Relaxed structures: Al2GaP2As

In Al2GaP2As, every P atom was replaced by N or Sb. Each began in the structure of Al2GaP2As, and the atoms and the lattice relaxed within its symmetry.

Al2GaN2As (P3m1), relaxed in PBEsol (Quantum ESPRESSO):
{"group": "P3m1", "cell": {"a": 3.279, "c": 8.83}, "sites": [["Al", "1a", 0, 0, 0.9941], ["Al", "1c", "2/3", "1/3", 0.7168], ["As", "1c", "2/3", "1/3", 0.4342], ["Ga", "1b", "1/3", "2/3", 0.2749], ["N", "1a", 0, 0, 0.7762], ["N", "1b", "1/3", "2/3", 0.0538]]}

Al2GaN2As (P3m1), relaxed in PBE+D3(BJ) (CP2K):
{"group": "P3m1", "cell": {"a": 3.28, "c": 8.851}, "sites": [["Al", "1a", 0, 0, 0.9931], ["Al", "1c", "2/3", "1/3", 0.7168], ["As", "1c", "2/3", "1/3", 0.4361], ["Ga", "1b", "1/3", "2/3", 0.2758], ["N", "1a", 0, 0, 0.7758], ["N", "1b", "1/3", "2/3", 0.0524]]}

Al2GaSb2As (P3m1), relaxed in PBE+D3(BJ) (CP2K):
{"group": "P3m1", "cell": {"a": 4.26, "c": 10.4}, "sites": [["Al", "1a", 0, 0, 0.9997], ["Al", "1c", "2/3", "1/3", 0.653], ["As", "1c", "2/3", "1/3", 0.4167], ["Ga", "1b", "1/3", "2/3", 0.3467], ["Sb", "1a", 0, 0, 0.744], ["Sb", "1b", "1/3", "2/3", 0.0899]]}
